ScZrNi4Al2 (P-6m2)

The starting structure is a calculated one from the Open Quantum Materials Database.

We optimised the atoms and lattice with plane-wave r2SCAN in VASP, keeping the symmetry. We then ran the hybrid HSE06 (VASP) on the result. For comparison we relaxed it with PBEsol (VASP) and the machine-learned potential PET-OMat-S.

Computing times, on virtual CPUs of a shared Intel Xeon server
Method | k-points | One run
r2SCAN (VASP) | 10×10×4 | 3.3 min on 2 CPUs
PBEsol (VASP) | 10×10×4 | 1.8 min on 1 CPU
MS2 (VASP) | 10×10×4 | 4.5 min on 2 CPUs
mBEEF (VASP) | 10×10×4 | 3.6 min on 2 CPUs
HSE06 (VASP) | 10×10×4 | 17 min on 16 CPUs
PET-OMat-S | n/a | under 1 s on 1 CPU
One run is the wall time to compute the 8-atom cell from scratch, at fixed geometry with those k-points, plus any analysis of its bands, orbitals and charges, which differs between methods. HSE06 (VASP) takes its exact exchange from every second k-point along each axis.

The properties listed below are for a state with no moment on Ni. HSE06 tends to make a metal's bands too wide and its moments too large, so a GGA is often nearer to measurement. The density of states is a broadened average over interpolated bands, and can be 20% or more from the value at the Fermi level itself. The k-mesh alone can make changes of about 3% in the density of states, so its trend here is hardly resolved.

The crystal is hexagonal (P-6m2). Its primitive cell in extended XYZ format, in Å:
8
Lattice="4.0611 0 0 -2.0305 3.517 0 0 0 8.0795" pbc="T T T"
Al 2.031 1.172 1.995
Al 2.031 1.172 6.085
Sc 0 0 0
Ni 0 0 2.703
Ni 0 0 5.376
Ni 0 2.345 1.37
Ni 0 2.345 6.709
Zr 0 2.345 4.04

Property | Method and value
Formation energy (eV/atom) | r2SCAN gives −0.622, PBEsol gives −0.624, PET-OMat-S gives −0.625
Bulk modulus (GPa) | PBEsol gives 145, PET-OMat-S gives 132
Density of states within 0.4 eV of E_F (states/eV per atom) | r2SCAN gives 0.63, PBEsol gives 0.66, HSE06 gives 0.50
Shear modulus (GPa) | PBEsol gives 54, PET-OMat-S gives 57

At 0 K, PBEsol finds no imaginary vibration at the zone centre.